Relaxed structures: LiInSe2

In LiInSe2, every In atom was replaced by Al, Sc or Ga. Each began in the structure of LiInSe2, and the atoms and the lattice relaxed within its symmetry.

LiInSe2 (Pna21), relaxed in LDA (SIESTA):
{"group": "Pna2_1", "cell": {"a": 7.168, "b": 8.303, "c": 6.754}, "sites": [["In", "4a", 0.0813, 0.1256, 0.9979], ["Li", "4a", 0.0893, 0.6228, 0.9999], ["Se", "4a", 0.0804, 0.6179, 0.6305], ["Se", "4a", 0.0822, 0.1343, 0.6145]]}

LiAlSe2 (Pna21), relaxed in r2SCAN (VASP):
{"group": "Pna2_1", "cell": {"a": 6.847, "b": 8.282, "c": 6.55}, "sites": [["Al", "4a", 0.0734, 0.126, 0.9976], ["Li", "4a", 0.0858, 0.6217, 0.0019], ["Se", "4a", 0.0644, 0.116, 0.6318], ["Se", "4a", 0.0942, 0.6371, 0.6115]]}

LiAlSe2 (Pna21), relaxed in LDA (SIESTA):
{"group": "Pna2_1", "cell": {"a": 6.775, "b": 8.162, "c": 6.46}, "sites": [["Al", "4a", 0.0749, 0.1258, 0.9972], ["Li", "4a", 0.0854, 0.6209, 0.0026], ["Se", "4a", 0.0671, 0.1196, 0.6276], ["Se", "4a", 0.0914, 0.6344, 0.6154]]}

LiScSe2 (started in Imma), relaxed in PBEsol (VASP):
{"group": "I4_1/amd", "origin": 2, "cell": {"a": 5.375, "c": 10.96}, "sites": [["Li", "4b", 0, 0.25, 0.375], ["Sc", "4a", 0, 0.25, 0.875], ["Se", "8e", 0, 0.25, 0.1183]]}

LiScSe2 (Imma), relaxed in LDA (SIESTA):
{"group": "Imma", "cell": {"a": 5.318, "b": 5.325, "c": 10.797}, "sites": [["Li", "4e", 0, 0.25, 0.3746], ["Sc", "4e", 0, 0.25, 0.8748], ["Se", "4e", 0, 0.25, 0.1197], ["Se", "4e", 0, 0.25, 0.6299]]}

LiGaSe2 (Pna21), relaxed in r2SCAN (VASP):
{"group": "Pna2_1", "cell": {"a": 6.873, "b": 8.278, "c": 6.584}, "sites": [["Ga", "4a", 0.0728, 0.1257, 0.9974], ["Li", "4a", 0.0871, 0.6206, 0.0011], ["Se", "4a", 0.0662, 0.119, 0.6299], ["Se", "4a", 0.0937, 0.635, 0.6144]]}

LiGaSe2 (Pna21), relaxed in PBEsol (VASP):
{"group": "Pna2_1", "cell": {"a": 6.849, "b": 8.246, "c": 6.552}, "sites": [["Ga", "4a", 0.0734, 0.1259, 0.9975], ["Li", "4a", 0.0879, 0.621, 0.0014], ["Se", "4a", 0.0664, 0.1201, 0.6284], ["Se", "4a", 0.0924, 0.6337, 0.6154]]}

LiGaSe2 (Pna21), relaxed in LDA (SIESTA):
{"group": "Pna2_1", "cell": {"a": 6.802, "b": 8.133, "c": 6.499}, "sites": [["Ga", "4a", 0.0746, 0.1255, 0.9972], ["Li", "4a", 0.0871, 0.6204, 0.0011], ["Se", "4a", 0.0695, 0.1229, 0.6262], ["Se", "4a", 0.0909, 0.6317, 0.6184]]}

LiScSe2 (Pna21), held on the lattice of LiInSe2, relaxed in r2SCAN (VASP):
{"group": "Pna2_1", "cell": {"a": 7.255, "b": 8.473, "c": 6.862}, "sites": [["Li", "4a", 0.0858, 0.6251, 0.9979], ["Sc", "4a", 0.082, 0.125, 0.0003], ["Se", "4a", 0.0787, 0.1248, 0.6244], ["Se", "4a", 0.083, 0.6253, 0.6202]]}

LiScSe2 (Pna21), held on the lattice of LiInSe2, relaxed in PBEsol (VASP):
{"group": "Pna2_1", "cell": {"a": 7.223, "b": 8.424, "c": 6.817}, "sites": [["Li", "4a", 0.0868, 0.6246, 0.9986], ["Sc", "4a", 0.0814, 0.1251, 0.0004], ["Se", "4a", 0.0781, 0.1253, 0.6241], ["Se", "4a", 0.0838, 0.6251, 0.6197]]}

LiScSe2 (Pna21), held on the lattice of LiInSe2, relaxed in LDA (SIESTA):
{"group": "Pna2_1", "cell": {"a": 7.167, "b": 8.303, "c": 6.756}, "sites": [["Li", "4a", 0.0861, 0.6249, 0.9983], ["Sc", "4a", 0.0819, 0.1252, 0], ["Se", "4a", 0.0795, 0.1254, 0.6239], ["Se", "4a", 0.0841, 0.6247, 0.6205]]}
